Relaxed structures from a DFT study of Si on N's site in Ta3N5 (Cmcm)

They can include metastable forms and reference structures, such as a clean host or a free molecule. Learned potentials proposed many of the starting structures, and made any amorphous part.

A periodic cell (N49SiTa30, charge +1), relaxed in r2SCAN:
80
Lattice="0 -10.2616 0 0 0 10.2984 -9.6807 -5.1308 0" pbc="T T T"
Ta -5.803 -6.602 0.542
Ta -3.874 -11.65 0.639
Ta -7.731 -11.626 0.607
Ta -9.657 -6.576 0.584
Ta -1.93 -6.534 0.641
N -5.82 -12.325 0.729
N -7.68 -7.255 0.702
N -9.667 -12.343 0.754
N -3.865 -7.095 0.773
N -1.947 -1.933 0.788
N -7.725 -9.808 1.231
N -3.893 -9.788 1.221
N -6.414 -4.702 1.198
N -1.934 -4.662 1.221
Si -8.182 -4.828 1.585
Ta -5.853 -13.322 2.624
Ta -9.59 -13.235 2.645
N -7.702 -12.419 2.62
Ta -7.753 -8.266 2.571
Ta -3.875 -8.243 2.586
N -5.803 -7.557 2.576
N -1.937 -7.529 2.592
Ta -1.949 -3.125 2.571
N -3.915 -2.475 2.572
N -0.01 -2.511 2.572
N -3.86 -9.783 3.926
N -0.106 -9.759 3.855
N -5.763 -4.635 3.896
N -1.984 -4.646 3.931
N -7.751 -9.737 3.953
N -9.673 -12.182 4.417
N -5.806 -12.232 4.401
N -7.758 -7.06 4.366
N -3.886 -7.108 4.394
N -1.951 -1.973 4.37
Ta -3.866 -11.625 4.544
Ta -5.821 -6.497 4.505
Ta -1.975 -6.495 4.523
Ta -0.017 -1.358 4.508
Ta -7.737 -11.577 4.562
Ta -0.014 -8.883 5.729
Ta -7.754 -8.858 5.786
Ta -3.878 -8.892 5.769
Ta -5.812 -3.757 5.754
Ta -1.942 -3.757 5.76
N -7.744 -13.405 5.904
N -5.809 -8.272 5.903
N -1.941 -8.282 5.9
N -3.875 -3.16 5.927
N -0.011 -3.131 5.905
N -9.66 -5.595 6.345
N -7.705 -10.699 6.409
N -3.882 -10.748 6.377
N -5.848 -5.602 6.355
N -1.942 -5.604 6.381
N -5.811 -12.994 7.742
Ta -7.739 -12.27 7.705
Ta -3.845 -12.284 7.729
N -0.012 -7.855 7.709
N -7.744 -7.783 7.734
N -3.863 -7.827 7.708
Ta -5.784 -7.121 7.693
Ta -1.956 -7.129 7.706
N -1.934 -2.688 7.739
Ta -0.005 -1.981 7.721
N -7.734 -10.765 9.072
N -3.888 -10.765 9.077
N -5.657 -5.615 9.08
N -1.892 -5.621 9.078
N -0.086 -0.474 9.094
N -7.762 -13.444 9.475
Ta -0.011 -8.849 9.548
N -5.785 -8.292 9.508
N -1.947 -8.292 9.544
Ta -5.834 -3.743 9.604
N -3.878 -3.191 9.555
N 0.001 -3.141 9.561
Ta -7.752 -8.895 9.655
Ta -3.869 -8.924 9.675
Ta -1.952 -3.789 9.682

A periodic cell (N49SiTa30, charge +3), relaxed in r2SCAN:
80
Lattice="0 -10.2616 0 0 0 10.2984 -9.6807 -5.1308 0" pbc="T T T"
Ta -9.534 -6.666 0.479
Ta -3.96 -11.69 0.564
Ta -5.744 -6.489 0.619
Ta -7.781 -11.687 0.667
N -3.838 -7.13 0.733
Ta -1.922 -6.495 0.653
N -5.835 -12.176 0.782
N -0.025 -7.297 0.753
N -7.665 -7.076 0.791
N -1.864 -1.557 1.014
N -7.767 -9.803 1.21
N -3.473 -9.746 1.188
N -5.753 -4.636 1.206
N -1.876 -4.561 1.153
Si -1.762 -10.095 1.494
N -3.862 -2.456 2.541
N -7.762 -12.749 2.57
Ta -7.719 -8.282 2.592
Ta -3.864 -8.18 2.627
N -9.626 -7.596 2.556
N -5.761 -7.566 2.583
N -1.961 -7.328 2.587
Ta -5.822 -3.144 2.592
Ta -1.922 -3.119 2.619
Ta -0.106 -8.247 2.659
N -9.565 -14.947 3.869
N -7.704 -9.807 3.927
N -3.904 -9.771 3.893
N -5.795 -4.661 3.93
N -1.923 -4.618 3.94
N -5.791 -12.243 4.376
N -7.708 -7.138 4.385
N -3.853 -7.096 4.409
N -0.001 -7.125 4.36
N -1.911 -1.942 4.37
Ta -7.712 -11.66 4.515
Ta -3.858 -11.637 4.503
Ta -9.627 -6.542 4.514
Ta -5.801 -6.507 4.54
Ta -1.931 -6.464 4.545
Ta -9.648 -14.045 5.739
Ta -3.858 -8.898 5.744
Ta -7.719 -8.919 5.763
Ta -5.776 -3.773 5.76
Ta -1.913 -3.74 5.778
N -7.715 -13.434 5.908
N -9.652 -8.288 5.899
N -5.79 -8.303 5.922
N -1.91 -8.291 5.898
N -3.849 -3.139 5.907
N -9.675 -5.619 6.348
N -7.729 -10.773 6.368
N -3.822 -10.74 6.351
N -5.795 -5.62 6.379
N -1.919 -5.592 6.389
N -9.644 -13.022 7.711
N -5.762 -12.967 7.746
Ta -7.673 -12.287 7.7
Ta -3.836 -12.23 7.695
N -7.734 -7.851 7.742
N -3.857 -7.839 7.722
Ta -1.919 -7.164 7.674
Ta -9.633 -7.114 7.69
Ta -5.814 -7.145 7.706
N -1.911 -2.662 7.728
N -1.94 -5.626 9.034
N -7.787 -10.785 9.074
N -3.98 -10.724 9.076
N -9.521 -5.606 9.07
N -5.746 -5.613 9.066
Ta -9.658 -13.976 9.525
N -1.915 -8.253 9.507
N -7.713 -13.449 9.564
Ta -3.87 -8.844 9.582
N -9.679 -8.256 9.599
N -5.796 -8.308 9.552
Ta -1.933 -3.841 9.57
N -3.808 -3.086 9.631
Ta -7.699 -8.967 9.661
Ta -5.793 -3.777 9.659

A periodic cell (N49SiTa30, atomic moments summing to 0.7 μB), relaxed in r2SCAN:
80
Lattice="0 -10.2616 0 0 0 10.2984 -9.6807 -5.1308 0" pbc="T T T"
Ta -0.002 -1.545 0.467
Ta -7.687 -11.64 0.586
Ta -3.858 -11.64 0.61
Ta -5.82 -6.515 0.612
Ta -1.985 -6.516 0.589
N -5.784 -12.254 0.733
N -7.715 -7.197 0.709
N -3.895 -7.129 0.725
N -1.956 -2.039 0.728
N -9.68 -12.163 0.753
N -7.666 -9.806 1.199
N -3.852 -9.787 1.224
N -5.843 -4.657 1.222
N -2.02 -4.675 1.199
Si -9.453 -15.162 1.992
N -7.681 -12.505 2.607
Ta -7.752 -8.293 2.551
Ta -3.896 -8.223 2.576
Ta -0.005 -7.802 2.607
N -5.795 -7.544 2.564
N -1.996 -7.418 2.594
Ta -1.955 -3.162 2.557
Ta -5.81 -3.085 2.575
N -0.006 -2.7 2.568
N -3.893 -2.415 2.57
N -0.003 -9.703 3.783
N -7.645 -9.764 3.942
N -3.859 -9.765 3.914
N -5.817 -4.631 3.914
N -2.036 -4.642 3.94
N -7.754 -7.074 4.332
N -1.931 -1.956 4.341
N -5.778 -12.236 4.417
N -3.904 -7.107 4.41
Ta -3.856 -11.614 4.516
N -0.001 -6.96 4.492
Ta -5.824 -6.48 4.516
Ta -0.001 -1.394 4.507
Ta -7.685 -11.597 4.574
Ta -1.994 -6.469 4.58
Ta -9.676 -13.99 5.739
Ta -7.735 -8.885 5.774
Ta -3.877 -8.889 5.767
N -9.676 -8.243 5.842
Ta -5.799 -3.756 5.767
Ta -1.943 -3.752 5.776
N -7.739 -13.406 5.89
N -5.808 -8.288 5.905
N -1.931 -8.279 5.893
N -3.865 -3.157 5.906
N -0.002 -0.464 6.296
N -7.754 -10.717 6.413
N -3.869 -10.742 6.364
N -5.813 -5.611 6.362
N -1.926 -5.592 6.411
N -9.671 -13.055 7.726
N -5.818 -12.974 7.716
Ta -7.746 -12.311 7.733
Ta -3.865 -12.281 7.714
N -7.74 -7.809 7.703
N -3.848 -7.841 7.713
Ta -5.785 -7.153 7.711
Ta -1.905 -7.187 7.734
Ta -9.668 -7.126 7.697
N -1.933 -2.686 7.701
N -9.675 -5.622 9.031
N -7.71 -10.775 9.05
N -3.869 -10.762 9.063
N -5.796 -5.632 9.062
N -1.952 -5.643 9.051
N -9.679 -8.389 9.465
N -5.786 -8.323 9.488
N -3.883 -3.186 9.499
N -7.754 -13.451 9.56
N -1.917 -8.316 9.557
Ta -7.706 -8.916 9.651
Ta -3.859 -8.913 9.677
Ta -5.817 -3.787 9.67
Ta -1.972 -3.795 9.656
Ta -9.675 -14.084 9.814

A periodic cell (N49SiTa30, charge +2, atomic moments summing to 0.6 μB), relaxed in r2SCAN:
80
Lattice="0 -10.2616 0 0 0 10.2984 -9.6807 -5.1308 0" pbc="T T T"
Ta -0.011 -1.506 0.527
Ta -7.733 -11.64 0.619
Ta -3.882 -11.645 0.637
Ta -5.771 -6.597 0.55
N -5.819 -12.315 0.728
N -7.705 -7.147 0.748
Ta -1.907 -6.547 0.655
N -9.655 -12.402 0.75
N -3.845 -7.085 0.783
N -1.954 -1.943 0.779
N -7.762 -9.787 1.218
N -3.889 -9.786 1.222
N -6.382 -4.687 1.191
N -1.897 -4.668 1.22
Si -8.128 -4.8 1.461
Ta -5.832 -13.321 2.632
N -7.693 -12.427 2.616
Ta -7.745 -8.256 2.579
Ta -3.863 -8.252 2.594
N -5.795 -7.568 2.571
N -1.916 -7.549 2.594
Ta -1.943 -3.127 2.58
N -3.9 -2.476 2.566
N -0.007 -2.452 2.561
Ta -9.581 -13.276 2.674
N -3.849 -9.785 3.93
N -0.092 -9.766 3.867
N -5.756 -4.635 3.894
N -1.96 -4.648 3.929
N -7.737 -9.736 3.952
N -9.661 -12.193 4.404
N -5.795 -12.23 4.401
N -7.748 -7.059 4.359
N -3.874 -7.106 4.388
N -1.944 -1.98 4.374
Ta -3.856 -11.626 4.549
Ta -5.81 -6.499 4.508
Ta -1.964 -6.497 4.523
Ta -0.013 -1.375 4.507
Ta -7.725 -11.576 4.553
Ta -0.003 -8.888 5.739
Ta -7.738 -8.858 5.787
Ta -3.869 -8.892 5.77
Ta -5.805 -3.76 5.75
Ta -1.938 -3.762 5.763
N -7.734 -13.402 5.909
N -5.799 -8.267 5.901
N -1.931 -8.286 5.902
N -3.868 -3.163 5.926
N -0.001 -3.13 5.897
N -9.644 -5.596 6.345
N -7.709 -10.701 6.407
N -3.868 -10.748 6.378
N -5.848 -5.603 6.356
N -1.942 -5.61 6.38
N -5.8 -12.985 7.739
Ta -7.722 -12.264 7.699
Ta -3.829 -12.283 7.723
N -0.005 -7.854 7.707
N -7.736 -7.778 7.734
N -3.868 -7.832 7.718
Ta -9.679 -7.115 7.697
Ta -5.792 -7.112 7.695
Ta -1.97 -7.13 7.703
N -1.924 -2.701 7.736
N -3.887 -10.764 9.076
N -7.717 -10.748 9.07
N -5.649 -5.612 9.084
N -1.889 -5.636 9.082
N -0.141 -0.48 9.08
N -7.752 -13.427 9.487
Ta -0.012 -8.845 9.499
N -5.791 -8.274 9.545
N -1.942 -8.304 9.548
N -9.671 -8.273 9.557
Ta -5.813 -3.734 9.587
N -3.868 -3.194 9.555
Ta -7.733 -8.911 9.668
Ta -3.865 -8.928 9.676
Ta -1.955 -3.809 9.679

A periodic cell (N49SiTa30, charge +5), relaxed in r2SCAN:
80
Lattice="0 -10.2616 0 0 0 10.2984 -9.6807 -5.1308 0" pbc="T T T"
Ta -0.003 -1.551 0.517
Ta -7.735 -11.626 0.65
Ta -3.882 -11.623 0.64
Ta -5.788 -6.611 0.571
Ta -1.951 -6.512 0.626
N -7.738 -7.174 0.746
N -5.805 -12.251 0.772
N -0.06 -7.287 0.75
N -3.884 -7.105 0.774
N -1.936 -1.945 0.783
Si -7.88 -4.223 1.067
N -3.91 -9.774 1.222
N -6.207 -4.707 1.192
N -1.898 -4.655 1.226
N -7.795 -9.807 1.252
N -7.783 -13.12 2.299
Ta -7.762 -8.261 2.599
Ta -3.925 -8.261 2.593
N -5.837 -7.558 2.587
N -9.678 -7.513 2.573
N -2.011 -7.544 2.604
Ta -5.712 -3.133 2.628
Ta -1.93 -3.119 2.584
N -3.846 -2.464 2.572
Ta -0.141 -8.166 2.735
N -3.877 -9.776 3.937
N -0.122 -9.771 3.867
N -5.692 -4.659 3.922
N -1.963 -4.63 3.94
N -7.767 -9.781 3.96
N -9.655 -12.172 4.312
N -5.872 -12.22 4.279
N -7.771 -7.121 4.407
N -3.899 -7.098 4.409
N -1.964 -1.959 4.39
Ta -3.881 -11.614 4.54
Ta -5.822 -6.521 4.527
Ta -2.014 -6.46 4.546
Ta -0.034 -1.391 4.502
Ta -7.731 -11.567 4.668
Ta -5.832 -3.785 5.747
Ta -3.88 -8.886 5.775
Ta -0.012 -8.896 5.756
Ta -7.765 -8.809 5.787
Ta -1.979 -3.727 5.772
N -7.761 -13.401 5.922
N -5.82 -8.271 5.91
N -1.925 -8.264 5.911
N -3.921 -3.138 5.925
N -0.034 -3.107 5.913
N -7.716 -10.729 6.424
N -3.907 -10.74 6.373
N -9.66 -5.582 6.363
N -5.922 -5.603 6.37
N -1.988 -5.585 6.379
N -9.676 -12.969 7.742
Ta -7.72 -12.25 7.736
Ta -3.848 -12.246 7.721
N -7.779 -7.83 7.737
N -3.9 -7.806 7.711
Ta -5.821 -7.118 7.697
Ta -2.026 -7.102 7.692
N -1.943 -2.666 7.737
Ta -0.027 -1.959 7.684
N -5.84 -12.986 7.79
N -7.772 -10.804 9.118
N -3.903 -10.757 9.082
N -5.634 -5.632 9.08
N -1.921 -5.622 9.083
N -0.143 -0.453 9.166
Ta -0.133 -8.795 9.467
N -5.838 -8.283 9.536
N -2.011 -8.299 9.518
Ta -5.71 -3.768 9.565
N -3.845 -3.174 9.566
N -0.002 -3.109 9.569
N -7.758 -13.593 9.725
Ta -7.743 -8.907 9.677
Ta -3.913 -8.92 9.679
Ta -1.955 -3.792 9.69

A periodic cell (N49SiTa30, charge +4, atomic moments summing to 0.6 μB), relaxed in r2SCAN:
80
Lattice="0 -10.2616 0 0 0 10.2984 -9.6807 -5.1308 0" pbc="T T T"
Ta -9.537 -6.732 0.469
Ta -7.778 -11.68 0.649
Ta -3.97 -11.704 0.563
Ta -5.743 -6.491 0.62
N -0.011 -7.316 0.746
N -3.838 -7.137 0.742
Ta -1.919 -6.519 0.651
N -5.842 -12.186 0.782
N -7.663 -7.088 0.781
N -1.875 -1.582 0.98
N -7.768 -9.805 1.208
N -3.468 -9.752 1.201
N -5.767 -4.638 1.208
N -1.873 -4.579 1.152
Si -1.782 -10.13 1.437
N -9.634 -7.597 2.55
N -3.863 -2.466 2.536
N -7.756 -12.735 2.578
Ta -7.719 -8.287 2.593
Ta -3.884 -8.179 2.639
N -5.775 -7.565 2.584
N -1.948 -7.396 2.584
Ta -5.813 -3.146 2.594
Ta -1.929 -3.139 2.616
Ta -0.044 -8.209 2.686
N -9.596 -14.932 3.857
N -7.7 -9.798 3.931
N -3.891 -9.77 3.892
N -5.799 -4.656 3.931
N -1.931 -4.626 3.936
N -9.676 -12.237 4.369
N -5.785 -12.238 4.376
N -7.719 -7.13 4.383
N -3.86 -7.093 4.405
N -1.913 -1.953 4.364
Ta -7.697 -11.643 4.527
Ta -3.857 -11.636 4.506
Ta -9.637 -6.542 4.496
Ta -5.811 -6.501 4.541
Ta -1.942 -6.467 4.544
Ta -9.648 -14.031 5.743
Ta -3.861 -8.894 5.748
Ta -7.718 -8.907 5.768
Ta -5.774 -3.771 5.762
Ta -1.92 -3.737 5.779
N -7.716 -13.43 5.907
N -9.657 -8.27 5.9
N -5.792 -8.298 5.92
N -1.91 -8.287 5.894
N -3.848 -3.138 5.908
N -3.815 -10.738 6.348
N -9.671 -5.608 6.344
N -7.72 -10.761 6.371
N -5.801 -5.617 6.379
N -1.922 -5.594 6.382
N -9.648 -13.006 7.705
N -5.755 -12.958 7.74
Ta -7.655 -12.279 7.695
Ta -3.834 -12.223 7.695
N -7.741 -7.837 7.742
N -3.859 -7.841 7.72
Ta -1.938 -7.155 7.67
Ta -9.641 -7.103 7.666
Ta -5.817 -7.138 7.705
N -1.906 -2.663 7.732
N -1.957 -5.635 9.037
N -7.767 -10.785 9.072
N -3.986 -10.724 9.083
N -9.545 -5.6 9.125
N -5.74 -5.617 9.068
Ta -9.652 -13.948 9.483
N -7.708 -13.451 9.546
N -5.793 -8.306 9.548
N -1.917 -8.257 9.511
Ta -3.872 -8.843 9.582
N -9.678 -8.277 9.588
Ta -1.948 -3.853 9.579
N -3.815 -3.093 9.629
Ta -7.683 -8.966 9.658
Ta -5.794 -3.785 9.659

A periodic cell (N49SiTa30, charge -1), relaxed in r2SCAN:
80
Lattice="0 -10.2616 0 0 0 10.2984 -9.6807 -5.1308 0" pbc="T T T"
Ta -7.706 -11.831 0.612
Ta -3.831 -11.67 0.648
Ta -2.04 -6.651 0.58
Ta -5.891 -6.538 0.645
Ta -0.017 -1.288 0.586
N -3.937 -7.12 0.742
N -1.903 -2.05 0.735
N -5.762 -12.259 0.754
N -7.8 -7.144 0.771
N -8.06 -9.855 1.176
N -3.827 -9.816 1.227
N -0.049 -9.717 1.217
N -5.839 -4.683 1.223
N -1.56 -4.723 1.178
Si -9.653 -10.338 1.945
Ta -9.675 -13.149 2.332
N -7.663 -12.715 2.616
Ta -3.907 -8.259 2.585
Ta -7.906 -8.238 2.61
N -5.864 -7.617 2.572
N -2.011 -7.524 2.57
Ta -5.793 -3.128 2.576
Ta -1.837 -3.103 2.614
N -3.8 -2.457 2.575
N -0.02 -2.17 2.584
N -9.67 -14.827 3.903
N -7.645 -9.813 3.929
N -3.876 -9.805 3.92
N -5.784 -4.679 3.923
N -2.048 -4.668 3.923
N -5.754 -12.275 4.41
N -9.677 -12.165 4.436
N -7.774 -7.126 4.385
N -3.912 -7.142 4.402
N -1.907 -1.991 4.4
Ta -7.715 -11.682 4.535
Ta -3.85 -11.653 4.521
Ta -5.822 -6.533 4.506
Ta -1.938 -6.543 4.516
Ta -9.68 -6.395 4.499
Ta -9.675 -13.983 5.697
Ta -7.745 -8.934 5.75
Ta -3.887 -8.912 5.766
Ta -5.784 -3.795 5.758
Ta -1.929 -3.794 5.752
N -7.717 -13.437 5.905
N -9.676 -8.315 5.928
N -5.816 -8.322 5.911
N -1.951 -8.291 5.9
N -3.854 -3.191 5.926
N -7.7 -10.767 6.381
N -3.85 -10.771 6.375
N -5.822 -5.65 6.37
N -9.675 -5.574 6.367
N -1.954 -5.634 6.372
N -5.784 -12.996 7.739
Ta -7.727 -12.295 7.709
Ta -3.853 -12.299 7.718
N -7.736 -7.855 7.717
N -3.885 -7.87 7.726
N 0 -7.796 7.732
Ta -5.8 -7.174 7.714
Ta -1.927 -7.157 7.701
Ta -9.653 -7.146 7.678
N -1.925 -2.719 7.729
N -7.776 -10.8 9.055
N -3.855 -10.78 9.077
N -5.832 -5.655 9.08
N -1.966 -5.651 9.063
N -0.003 -0.469 9.056
N -7.733 -13.433 9.537
N -9.668 -8.299 9.468
N -1.953 -8.288 9.549
N -3.844 -3.229 9.548
Ta -7.781 -8.962 9.616
N -5.843 -8.356 9.556
Ta -1.898 -3.788 9.612
Ta -3.914 -8.937 9.679
Ta -0.008 -8.873 9.66
Ta -5.775 -3.804 9.662

A periodic cell (N49SiTa30, charge +1), relaxed in r2SCAN:
80
Lattice="0 -10.2616 0 0 0 10.2984 -9.6807 -5.1308 0" pbc="T T T"
Ta -7.704 -11.766 0.584
Ta -3.828 -11.665 0.64
Ta -2.02 -6.633 0.552
Ta -5.867 -6.52 0.628
Ta 0 -1.306 0.615
N -1.904 -2.03 0.745
N -5.797 -12.199 0.764
N -7.779 -7.146 0.75
N -3.902 -7.064 0.757
N -8.081 -9.824 1.178
N -3.844 -9.796 1.204
N -0.012 -9.726 1.226
N -5.835 -4.663 1.214
N -1.567 -4.704 1.17
Si -9.672 -10.338 1.975
N -7.727 -12.725 2.526
Ta -0.015 -8.149 2.521
N -1.952 -7.572 2.507
N -3.825 -2.482 2.55
Ta -3.911 -8.28 2.575
Ta -7.863 -8.232 2.604
N -5.846 -7.642 2.556
Ta -5.79 -3.143 2.576
Ta -1.828 -3.108 2.597
N -0.003 -2.178 2.59
N -9.673 -14.841 3.924
N -7.67 -9.811 3.926
N -3.866 -9.812 3.912
N -5.796 -4.683 3.917
N -2.02 -4.675 3.915
N -5.793 -12.274 4.362
N -7.758 -7.12 4.385
N -3.883 -7.144 4.364
N -0.001 -7.078 4.44
N -1.92 -1.993 4.388
Ta -3.862 -11.663 4.515
Ta -5.811 -6.533 4.52
Ta -9.677 -6.428 4.518
Ta -7.732 -11.667 4.563
Ta -1.948 -6.52 4.552
Ta -1.936 -3.777 5.748
Ta -7.74 -8.92 5.753
Ta -3.877 -8.925 5.754
Ta 0.001 -8.879 5.763
Ta -5.797 -3.796 5.756
N -7.724 -13.432 5.911
N -9.677 -8.297 5.91
N -5.801 -8.317 5.909
N -1.948 -8.302 5.911
N -3.87 -3.185 5.91
N -7.74 -10.765 6.38
N -3.872 -10.78 6.36
N -5.803 -5.649 6.363
N -1.942 -5.63 6.368
N 0.001 -0.464 6.382
N -5.803 -13 7.741
Ta -7.73 -12.289 7.72
Ta -3.868 -12.303 7.715
N -7.734 -7.86 7.718
N -3.873 -7.866 7.735
N 0.001 -7.821 7.737
Ta -9.664 -7.167 7.691
Ta -5.792 -7.173 7.715
Ta -1.932 -7.152 7.708
N -1.938 -2.733 7.721
N -7.72 -10.783 9.066
N -3.855 -10.777 9.064
N -5.831 -5.641 9.071
N -1.983 -5.64 9.052
N -0.007 -0.486 9.062
N -9.675 -8.301 9.472
N -7.757 -13.425 9.57
Ta -7.774 -8.918 9.621
Ta -0.004 -8.911 9.634
N -5.823 -8.33 9.559
N -1.931 -8.277 9.576
Ta -1.909 -3.775 9.616
N -3.858 -3.198 9.563
Ta -3.9 -8.942 9.651
Ta -5.793 -3.795 9.659

A periodic cell (N49SiTa30, charge +3), relaxed in r2SCAN:
80
Lattice="0 -10.2616 0 0 0 10.2984 -9.6807 -5.1308 0" pbc="T T T"
Ta -5.836 -6.5 0.634
Ta -0.004 -1.381 0.642
Ta -3.897 -11.645 0.663
Ta -1.995 -6.58 0.728
N -5.849 -12.195 0.768
Ta -7.811 -11.761 0.764
N -7.755 -7.138 0.777
N -3.878 -7.06 0.771
N -1.944 -2.013 0.769
N -7.847 -9.844 1.234
N -3.871 -9.783 1.24
N -5.848 -4.652 1.244
N -1.974 -4.686 1.23
N -0.134 -9.797 1.302
N -1.871 -7.544 2.521
N -7.779 -12.707 2.599
Ta -7.768 -8.303 2.592
Ta -3.899 -8.267 2.6
N -5.811 -7.626 2.58
Ta -5.816 -3.129 2.597
Ta -1.936 -3.144 2.607
N -3.878 -2.446 2.587
N -0.005 -2.436 2.603
Ta 0 -8.314 2.651
N -7.79 -9.806 3.947
N -3.856 -9.797 3.934
N -5.8 -4.672 3.932
N -1.853 -4.662 3.946
N -9.608 -14.933 3.996
N -5.823 -12.26 4.406
N -7.734 -7.14 4.404
N -3.841 -7.122 4.37
N -1.941 -2.008 4.413
Ta -3.885 -11.662 4.534
N -0.005 -7.125 4.455
Ta -5.793 -6.532 4.534
Ta -7.746 -11.631 4.551
Ta -9.669 -6.573 4.574
Ta -1.921 -6.484 4.555
Ta -9.668 -14.076 5.765
Ta -7.725 -8.889 5.783
Ta -3.894 -8.938 5.763
Ta -5.772 -3.803 5.761
Ta -1.943 -3.746 5.792
N -9.667 -8.296 5.939
N -5.796 -8.298 5.916
N -3.868 -3.168 5.918
N -7.748 -13.467 5.997
N -1.92 -8.335 5.995
N -7.585 -10.754 6.377
N -3.892 -10.762 6.384
N -5.787 -5.64 6.377
N -2.086 -5.622 6.38
N -0.033 -0.496 6.416
Ta -7.578 -12.299 7.633
Ta -2.078 -7.174 7.632
N -5.749 -12.985 7.748
Ta -3.825 -12.276 7.744
N -7.745 -7.849 7.748
Ta -5.837 -7.15 7.74
N -1.924 -2.715 7.74
N -3.923 -7.84 7.753
Ta -9.666 -7.14 7.762
N -9.678 -12.654 7.898
N -8.075 -10.699 9
N -1.568 -5.573 9.043
Si -9.663 -11.35 9.133
N -3.83 -10.756 9.098
N -9.622 -5.582 9.104
N -5.846 -5.623 9.098
N -7.756 -13.373 9.58
N -5.817 -8.33 9.573
N -1.936 -8.235 9.583
N -3.877 -3.179 9.567
N -0.006 -3.114 9.579
Ta -7.747 -8.852 9.743
Ta -3.866 -8.921 9.706
Ta -5.827 -3.768 9.713
Ta -0.005 -8.899 9.803
Ta -1.951 -3.687 9.759

A periodic cell (N49SiTa30, atomic moments summing to 0.8 μB), relaxed in r2SCAN:
80
Lattice="0 -10.2616 0 0 0 10.2984 -9.6807 -5.1308 0" pbc="T T T"
Ta -7.718 -11.801 0.597
Ta -3.836 -11.665 0.644
Ta -2.027 -6.636 0.558
Ta -5.878 -6.527 0.636
Ta -0.011 -1.3 0.598
N -3.914 -7.085 0.749
N -1.906 -2.039 0.739
N -5.789 -12.222 0.756
N -7.788 -7.141 0.763
N -8.069 -9.838 1.179
N -3.833 -9.805 1.217
N -0.035 -9.725 1.223
N -5.834 -4.671 1.218
N -1.556 -4.712 1.176
Si -9.658 -10.342 1.973
Ta 0 -8.087 2.431
N -1.977 -7.541 2.534
N -7.691 -12.713 2.58
Ta -3.909 -8.27 2.582
Ta -7.885 -8.234 2.604
N -5.853 -7.628 2.564
Ta -5.793 -3.134 2.577
Ta -1.838 -3.102 2.604
N -3.813 -2.468 2.564
N -0.011 -2.175 2.586
N -9.67 -14.821 3.901
N -7.665 -9.813 3.926
N -3.871 -9.809 3.915
N -5.793 -4.681 3.92
N -2.028 -4.672 3.917
N -5.771 -12.276 4.393
N -9.679 -12.198 4.444
N -7.767 -7.121 4.383
N -3.895 -7.144 4.383
N -1.911 -1.99 4.394
Ta -7.721 -11.676 4.545
Ta -3.856 -11.659 4.518
Ta -5.816 -6.534 4.511
Ta -1.939 -6.534 4.531
Ta -9.678 -6.406 4.504
Ta -9.677 -14 5.734
Ta -1.932 -3.787 5.748
Ta -7.743 -8.929 5.751
Ta -3.883 -8.92 5.762
Ta -5.789 -3.796 5.758
N -7.722 -13.438 5.912
N -9.676 -8.301 5.914
N -5.809 -8.321 5.908
N -1.95 -8.299 5.905
N -3.861 -3.19 5.92
N -7.72 -10.768 6.381
N -3.858 -10.777 6.368
N -5.81 -5.652 6.366
N -9.677 -5.587 6.373
N -1.945 -5.633 6.368
N -5.794 -12.998 7.741
Ta -7.729 -12.293 7.713
Ta -3.86 -12.301 7.718
N -7.735 -7.86 7.717
N -3.879 -7.872 7.73
N -0.002 -7.815 7.735
Ta -9.658 -7.16 7.682
Ta -5.797 -7.175 7.714
Ta -1.932 -7.155 7.702
N -1.931 -2.728 7.726
N -7.749 -10.794 9.064
N -3.857 -10.777 9.072
N -5.832 -5.648 9.075
N -1.981 -5.643 9.056
N -0.007 -0.478 9.055
N -9.67 -8.297 9.472
N -7.749 -13.434 9.555
Ta -7.777 -8.94 9.621
Ta -0.008 -8.899 9.643
N -5.833 -8.342 9.559
N -1.94 -8.282 9.565
Ta -1.903 -3.777 9.616
N -3.853 -3.213 9.556
Ta -3.908 -8.938 9.667
Ta -5.785 -3.798 9.661
